Trigonal Ca3Zn6As3BiP2 from first principles

This crystal was built from CaZn2AsBi (P3m1; itself made from CaMg2As2 by substitution) by replacing 66.7% of the Bi by P in an ordered pattern.

Method
PBE: plane-wave DFT (VASP), gave the structure
PET-OMat-S: machine-learned potential, relaxed for itself

Computing times, on virtual CPUs of a shared server
Method | k-points | One run
PBE (VASP) | 4×5×5 | 5 min on 2 CPUs
PET-OMat-S | n/a | under 1 s on 1 CPU
One run is the wall time to compute the 15-atom cell from scratch, at fixed geometry with those k-points, plus any analysis of its bands, orbitals and charges, which differs between methods.

Spin-orbit coupling is left out of the properties listed below, though the crystal holds Bi. The formation energy's elemental references include orthorhombic P.

Structure
The crystal is trigonal (P31m). Its primitive cell in extended XYZ format, in Å:
15
Lattice="0 0 -7.0864 6.3184 3.6479 0 6.3184 -3.6479 0" pbc="T T T"
Ca 0.093 -0.054 -7.066
Ca 4.212 0.108 -7.066
Ca 8.331 -0.054 -7.066
Zn 2.106 1.216 -4.418
Zn 6.318 1.216 -4.418
Zn 4.212 -2.432 -4.644
Zn 6.523 -1.098 -2.605
Zn 4.212 2.196 -2.605
Zn 1.902 -1.098 -2.605
As 6.33 -1.209 -5.249
As 4.212 2.418 -5.249
As 2.094 -1.209 -5.249
P 2.106 1.216 -1.851
P 6.318 1.216 -1.851
Bi 4.212 -2.432 -1.838

Stability
At 0 K, PET-OMat-S finds no imaginary vibration at the zone centre. Its PBE energy of mixing from CaZn2AsBi and CaZn2AsP in the P3m1 structure is +5 meV/atom.

Properties
Property | Method and value
Band gap (eV) | PBE gives 0.31
Formation energy (eV/atom) | PBE gives −0.587, PET-OMat-S gives −0.582
Volume per atom (Å³) | PBE gives 21.78, PET-OMat-S gives 21.83
Bulk modulus (GPa) | PET-OMat-S gives 54

In PBE the gap is direct in this ordered cell; the valence edge is mainly As p and P p; the conduction edge is mainly Zn s.